Relaxed structures: Ti4Fe3Pd

One point defect at a time was put into Ti4Fe3Pd: Fe vacancy (site 1 of 3); Ti-on-Fe antisite (site 2 of 3); Pd vacancy. The perfect cell has 32 atoms. Its lattice was held, and the atoms relaxed.

Ti4Fe3Pd (P4/mmm), spin-polarized, relaxed in r2SCAN (doubtful):
{"group": "P4/mmm", "cell": {"a": 4.285, "c": 6.119}, "sites": [["Fe", "1a", 0, 0, 0], ["Fe", "1b", 0, 0, 0.5], ["Fe", "1c", 0.5, 0.5, 0], ["Pd", "1d", 0.5, 0.5, 0.5], ["Ti", "4i", 0, 0.5, 0.2385]]}

A neutral Fe vacancy (site 1 of 3) in Ti4Fe3Pd (P4/mmm), 32-atom cell, spin-polarized, relaxed in r2SCAN (doubtful):
{"group": "I4/mmm", "cell": {"a": 8.569, "c": 12.237}, "sites": [["Fe", "2b", 0, 0, 0.5], ["Fe", "4c", 0, 0.5, 0], ["Fe", "4d", 0, 0.5, 0.25], ["Fe", "4e", 0, 0, 0.2521], ["Fe", "8h", 0.248, 0.248, 0.5], ["Pd", "8f", 0.25, 0.25, 0.25], ["Ti", "16n", 0, 0.2464, 0.1171], ["Ti", "16n", 0, 0.2505, 0.3802]]}

A neutral Fe vacancy (site 1 of 3) in Ti4Fe3Pd (P4/mmm), 32-atom cell, spin-polarized, relaxed in PBEsol:
{"group": "I4/mmm", "cell": {"a": 8.357, "c": 12.077}, "sites": [["Fe", "2b", 0, 0, 0.5], ["Fe", "4c", 0, 0.5, 0], ["Fe", "4d", 0, 0.5, 0.25], ["Fe", "4e", 0, 0, 0.2531], ["Fe", "8h", 0.2472, 0.2472, 0.5], ["Pd", "8f", 0.25, 0.25, 0.25], ["Ti", "16n", 0, 0.2438, 0.1166], ["Ti", "16n", 0, 0.2511, 0.3799]]}

A neutral Ti-on-Fe antisite (site 2 of 3) in Ti4Fe3Pd (P4/mmm), 32-atom cell, spin-polarized, relaxed in r2SCAN (doubtful):
{"group": "I4/mmm", "cell": {"a": 8.569, "c": 12.237}, "sites": [["Fe", "2b", 0, 0, 0.5], ["Fe", "4c", 0, 0.5, 0], ["Fe", "4d", 0, 0.5, 0.25], ["Fe", "4e", 0, 0, 0.2493], ["Fe", "8f", 0.25, 0.25, 0.25], ["Pd", "8h", 0.2494, 0.2494, 0], ["Ti", "2a", 0, 0, 0], ["Ti", "16n", 0, 0.2478, 0.3714], ["Ti", "16n", 0, 0.2563, 0.1352]]}

A neutral Ti-on-Fe antisite (site 2 of 3) in Ti4Fe3Pd (P4/mmm), 32-atom cell, spin-polarized, relaxed in PBEsol (doubtful: the result may have an error that comes from the set-up or the analysis):
{"group": "I4/mmm", "cell": {"a": 8.357, "c": 12.077}, "sites": [["Fe", "2b", 0, 0, 0.5], ["Fe", "4c", 0, 0.5, 0], ["Fe", "4d", 0, 0.5, 0.25], ["Fe", "4e", 0, 0, 0.2534], ["Fe", "8f", 0.25, 0.25, 0.25], ["Pd", "8h", 0.249, 0.249, 0.5], ["Ti", "2a", 0, 0, 0], ["Ti", "16n", 0, 0.2484, 0.3708], ["Ti", "16n", 0, 0.2547, 0.1337]]}

A neutral Pd vacancy in Ti4Fe3Pd (P4/mmm), 32-atom cell, spin-polarized, relaxed in r2SCAN (doubtful):
{"group": "I4/mmm", "cell": {"a": 8.569, "c": 12.237}, "sites": [["Fe", "4d", 0, 0.5, 0.25], ["Fe", "4e", 0, 0, 0.2479], ["Fe", "8f", 0.25, 0.25, 0.25], ["Fe", "8h", 0.2476, 0.2476, 0], ["Pd", "2a", 0, 0, 0], ["Pd", "4c", 0, 0.5, 0], ["Ti", "16n", 0, 0.2397, 0.3752], ["Ti", "16n", 0, 0.2526, 0.1323]]}

A neutral Pd vacancy in Ti4Fe3Pd (P4/mmm), 32-atom cell, spin-polarized, relaxed in PBEsol (doubtful: the result may have an error that comes from the set-up or the analysis):
{"group": "I4/mmm", "cell": {"a": 8.357, "c": 12.077}, "sites": [["Fe", "4d", 0, 0.5, 0.25], ["Fe", "4e", 0, 0, 0.2488], ["Fe", "8f", 0.25, 0.25, 0.25], ["Fe", "8h", 0.2479, 0.2479, 0], ["Pd", "2a", 0, 0, 0], ["Pd", "4c", 0, 0.5, 0], ["Ti", "16n", 0, 0.2384, 0.3775], ["Ti", "16n", 0, 0.2536, 0.1331]]}
